Relaxed structures: LaYNb2O8

One point defect at a time was put into LaYNb2O8: O vacancy (site 1 of 4); O vacancy (site 3 of 4); Nb vacancy (site 2 of 2). The perfect cell has 24 atoms. Its lattice was held, and the atoms relaxed.

A neutral O vacancy (site 1 of 4) in LaYNb2O8 (C2), 24-atom cell, relaxed in r2SCAN:
23
Lattice="0.2219 -5.6311 3.8703 0.2219 5.6311 3.8703 -7.2234 0 0.0426" pbc="T T T"
O -6.217 -0.382 0.805
Nb -0.833 1.172 1.003
O -1.083 -2.256 2.546
O -4.681 3.3 2.615
O -0.626 0.33 2.71
Y -6.131 -1.459 2.926
Y -2.518 4.14 2.875
Nb -2.519 -1.16 2.952
O -3.985 -2.277 3.196
O -4.491 0.357 3.151
O -0.349 3.317 3.173
O -6.457 -3.278 4.433
O -2.845 2.394 4.465
O -2.355 -0.343 4.701
La -4.232 -4.173 4.833
Nb -4.194 1.172 4.86
La -0.619 1.474 4.879
O -6.168 -0.409 5.101
O -2.012 -3.304 5.271
O -5.587 2.347 5.256
O -3.995 0.302 6.585
Nb -5.886 -1.216 6.806
O -0.85 0.336 7.096

A neutral O vacancy (site 3 of 4) in LaYNb2O8 (C2), 24-atom cell, relaxed in r2SCAN:
23
Lattice="0.2219 -5.6311 3.8703 0.2219 5.6311 3.8703 -7.2234 0 0.0426" pbc="T T T"
O -6.176 -0.436 0.801
Nb -0.869 1.143 0.986
O -2.739 -0.369 1.19
O -1.115 -2.319 2.61
O -4.774 3.364 2.625
O -0.535 0.358 2.683
Nb -2.567 -1.206 2.914
Y -6.17 -1.45 2.964
O -4.018 -2.302 3.223
O -4.498 0.336 3.194
O -2.819 2.405 4.397
O -6.507 -3.303 4.457
O -2.292 -0.42 4.619
La -4.266 -4.163 4.891
Nb -4.197 1.24 4.866
La -0.613 1.444 4.869
O -6.18 -0.426 5.09
O -1.995 -3.276 5.274
O -5.627 2.362 5.267
O -3.72 0.502 6.533
Y -2.398 -1.423 6.769
Nb -6.064 -1.216 6.832
O -0.616 0.2 7.017

A neutral O vacancy (site 3 of 4) in LaYNb2O8 (C2), 24-atom cell, relaxed in PBEsol:
23
Lattice="0.2344 -5.5786 3.8746 0.2344 5.5786 3.8746 -7.1183 0 0.0133" pbc="T T T"
O -6.117 -0.418 0.784
Nb -0.851 1.101 0.989
O -2.663 -0.354 1.153
O -1.092 -2.306 2.609
O -4.706 3.33 2.61
O -0.548 0.334 2.711
Y -6.068 -1.452 2.938
Nb -2.52 -1.16 2.908
Y -2.57 4.156 2.898
O -4.39 0.316 3.139
O -3.944 -2.289 3.215
O -6.392 -3.264 4.427
O -2.769 2.372 4.381
O -2.272 -0.403 4.639
La -4.178 -4.113 4.877
Nb -4.124 1.179 4.857
La -0.591 1.44 4.871
O -6.01 -0.39 5.055
O -5.524 2.348 5.244
O -1.932 -3.235 5.293
O -3.653 0.492 6.552
Nb -5.961 -1.175 6.81
O -0.561 0.198 6.986

A neutral Nb vacancy (site 2 of 2) in LaYNb2O8 (C2), 24-atom cell, spin-polarized, relaxed in r2SCAN:
23
Lattice="0.2219 -5.6311 3.8703 0.2219 5.6311 3.8703 -7.2234 0 0.0426" pbc="T T T"
O -6.288 -0.387 0.986
Nb -0.905 1.217 0.992
O -2.808 -0.359 1.265
O -1.139 -2.267 2.574
O -4.818 3.247 2.594
O -0.692 0.416 2.754
Nb -2.553 -1.13 2.983
Y -6.316 -1.272 3.148
O -4.139 -2.112 3.176
O -4.325 0.602 3.335
O -0.353 3.419 3.368
O -3.11 2.184 4.346
O -6.531 -3.267 4.357
O -4.225 1.468 4.377
La -4.275 -4.144 4.718
O -2.19 -0.457 4.712
La -0.727 1.488 4.872
O -6.383 -0.355 5.136
O -2.045 -3.215 5.248
Y -2.404 -1.355 6.741
Nb -5.826 -1.077 6.834
O -4.154 0.1 6.798
O -0.883 0.462 7.063
